Relaxed structures: Y2IrAuC

The amount of Ni in Y2IrAuC was varied, by putting it in place of one Au atom in cells of 40 and 20 atoms. In each cell the atoms and the lattice relaxed.

Y2IrAuC (P4/mmm), relaxed in PBEsol:
{"group": "P4/mmm", "cell": {"a": 4.945, "c": 3.827}, "sites": [["Au", "1c", 0.5, 0.5, 0], ["C", "1b", 0, 0, 0.5], ["Ir", "1a", 0, 0, 0], ["Y", "2e", 0, 0.5, 0.5]]}

Y2IrAuC (P4/mmm), relaxed in r2SCAN+SOC:
{"group": "P4/mmm", "cell": {"a": 5.004, "c": 3.832}, "sites": [["Au", "1c", 0.5, 0.5, 0], ["C", "1b", 0, 0, 0.5], ["Ir", "1a", 0, 0, 0], ["Y", "2e", 0, 0.5, 0.5]]}

Y2IrAuC (P4/mmm), relaxed in HSE06:
{"group": "P4/mmm", "cell": {"a": 5.007, "c": 3.824}, "sites": [["Au", "1c", 0.5, 0.5, 0], ["C", "1b", 0, 0, 0.5], ["Ir", "1a", 0, 0, 0], ["Y", "2e", 0, 0.5, 0.5]]}

Y2IrAuC (P4/mmm), relaxed in HISS:
{"group": "P4/mmm", "cell": {"a": 5.012, "c": 3.807}, "sites": [["Au", "1c", 0.5, 0.5, 0], ["C", "1b", 0, 0, 0.5], ["Ir", "1a", 0, 0, 0], ["Y", "2e", 0, 0.5, 0.5]]}

Ni substituting for Au in Y2IrAuC (P4/mmm), 12.5% Ni, relaxed in r2SCAN:
{"group": "I4/mmm", "cell": {"a": 10.0, "c": 15.318}, "sites": [["Au", "2a", 0, 0, 0], ["Au", "4c", 0, 0.5, 0], ["Au", "4d", 0, 0.5, 0.25], ["Au", "4e", 0, 0, 0.252], ["C", "16m", 0.2499, 0.2499, 0.1251], ["Ir", "8f", 0.25, 0.25, 0.25], ["Ir", "8h", 0.2493, 0.2493, 0.5], ["Ni", "2b", 0, 0, 0.5], ["Y", "16n", 0, 0.2466, 0.378], ["Y", "16n", 0, 0.2507, 0.1258]]}

Ni substituting for Au in Y2IrAuC (P4/mmm), 12.5% Ni, relaxed in PBEsol:
{"group": "I4/mmm", "cell": {"a": 9.874, "c": 15.285}, "sites": [["Au", "2b", 0, 0, 0.5], ["Au", "4c", 0, 0.5, 0], ["Au", "4d", 0, 0.5, 0.25], ["Au", "4e", 0, 0, 0.2486], ["C", "16m", 0.2498, 0.2498, 0.3749], ["Ir", "8f", 0.25, 0.25, 0.25], ["Ir", "8h", 0.2497, 0.2497, 0], ["Ni", "2a", 0, 0, 0], ["Y", "16n", 0, 0.2466, 0.122], ["Y", "16n", 0, 0.2507, 0.3742]]}

Ni substituting for Au in Y2IrAuC (P4/mmm), 12.5% Ni, relaxed in r2SCAN+SOC:
{"group": "I4/mmm", "cell": {"a": 9.992, "c": 15.305}, "sites": [["Au", "2a", 0, 0, 0], ["Au", "4c", 0, 0.5, 0], ["Au", "4d", 0, 0.5, 0.25], ["Au", "4e", 0, 0, 0.2528], ["C", "16m", 0.2499, 0.2499, 0.1251], ["Ir", "8f", 0.25, 0.25, 0.25], ["Ir", "8h", 0.2493, 0.2493, 0.5], ["Ni", "2b", 0, 0, 0.5], ["Y", "16n", 0, 0.247, 0.3777], ["Y", "16n", 0, 0.2506, 0.1258]]}

Ni substituting for Au in Y2IrAuC (P4/mmm), 12.5% Ni, relaxed in HSE06:
{"group": "I4/mmm", "cell": {"a": 9.998, "c": 15.267}, "sites": [["Au", "2b", 0, 0, 0.5], ["Au", "4c", 0, 0.5, 0], ["Au", "4d", 0, 0.5, 0.25], ["Au", "4e", 0, 0, 0.2485], ["C", "16m", 0.2499, 0.2499, 0.3749], ["Ir", "8f", 0.25, 0.25, 0.25], ["Ir", "8h", 0.25, 0.25, 0], ["Ni", "2a", 0, 0, 0], ["Y", "16n", 0, 0.2465, 0.122], ["Y", "16n", 0, 0.2506, 0.3741]]}

Ni substituting for Au in Y2IrAuC (P4/mmm), 25% Ni, relaxed in r2SCAN:
{"group": "I4/mmm", "cell": {"a": 9.981, "c": 7.647}, "sites": [["Au", "2b", 0, 0, 0.5], ["Au", "4c", 0, 0.5, 0], ["C", "8f", 0.25, 0.25, 0.25], ["Ir", "8h", 0.2482, 0.2482, 0], ["Ni", "2a", 0, 0, 0], ["Y", "16n", 0, 0.2475, 0.2453]]}

Ni substituting for Au in Y2IrAuC (P4/mmm), 25% Ni, relaxed in PBEsol:
{"group": "I4/mmm", "cell": {"a": 9.856, "c": 7.631}, "sites": [["Au", "2a", 0, 0, 0], ["Au", "4c", 0, 0.5, 0], ["C", "8f", 0.25, 0.25, 0.25], ["Ir", "8h", 0.2492, 0.2492, 0.5], ["Ni", "2b", 0, 0, 0.5], ["Y", "16n", 0, 0.2475, 0.2549]]}

Ni substituting for Au in Y2IrAuC (P4/mmm), 25% Ni, relaxed in r2SCAN+SOC:
{"group": "I4/mmm", "cell": {"a": 9.976, "c": 7.638}, "sites": [["Au", "2a", 0, 0, 0], ["Au", "4c", 0, 0.5, 0], ["C", "8f", 0.25, 0.25, 0.25], ["Ir", "8h", 0.248, 0.248, 0.5], ["Ni", "2b", 0, 0, 0.5], ["Y", "16n", 0, 0.2477, 0.254]]}

Ni substituting for Au in Y2IrAuC (P4/mmm), 25% Ni, relaxed in HSE06:
{"group": "I4/mmm", "cell": {"a": 9.979, "c": 7.62}, "sites": [["Au", "2a", 0, 0, 0], ["Au", "4c", 0, 0.5, 0], ["C", "8f", 0.25, 0.25, 0.25], ["Ir", "8h", 0.2494, 0.2494, 0.5], ["Ni", "2b", 0, 0, 0.5], ["Y", "16n", 0, 0.2475, 0.255]]}

Ni substituting for Au in Y2IrAuC (P4/mmm), 25% Ni, relaxed in HISS:
{"group": "I4/mmm", "cell": {"a": 9.987, "c": 7.587}, "sites": [["Au", "2a", 0, 0, 0], ["Au", "4c", 0, 0.5, 0], ["C", "8f", 0.25, 0.25, 0.25], ["Ir", "8h", 0.2496, 0.2496, 0.5], ["Ni", "2b", 0, 0, 0.5], ["Y", "16n", 0, 0.2472, 0.2549]]}
